Relaxed structures: SnGe2SeTe2

In SnGe2SeTe2, every Sn atom was replaced by Cu, Pt or Pb. Each began in the structure of SnGe2SeTe2, and the atoms and the lattice relaxed within its symmetry.

CuGe2SeTe2 (Imm2), relaxed in PBEsol (GPAW) (doubtful: it relaxed to a cell whose proportions differ from the given one's by over 8%):
{"group": "Imm2", "cell": {"a": 4.065, "b": 16.03, "c": 4.345}, "sites": [["Cu", "2a", 0, 0, 0.8807], ["Ge", "4d", 0, 0.3393, 0.0002], ["Se", "2b", 0, 0.5, 0.1023], ["Te", "4d", 0, 0.1538, 0.0713]]}

PtGe2SeTe2 (Imm2), relaxed in PBEsol (GPAW):
{"group": "Imm2", "cell": {"a": 4.411, "b": 16.189, "c": 4.035}, "sites": [["Ge", "4d", 0, 0.342, 0.9888], ["Pt", "2a", 0, 0, 0.9007], ["Se", "2b", 0, 0.5, 0.161], ["Te", "4d", 0, 0.1581, 0.0433]]}

PbGe2SeTe2 (Cm), relaxed in PBEsol (GPAW):
{"group": "Cm", "cell": {"a": 18.711, "b": 4.208, "c": 4.244, "beta": 102.26}, "sites": [["Ge", "2a", 0.0038, 0, 0.0015], ["Ge", "2a", 0.1707, 0.5, 0.6678], ["Pb", "2a", 0.3335, 0, 0.3205], ["Se", "2a", 0.3144, 0.5, 0.7919], ["Te", "2a", 0.0018, 0.5, 0.457], ["Te", "2a", 0.1547, 0, 0.1144]]}
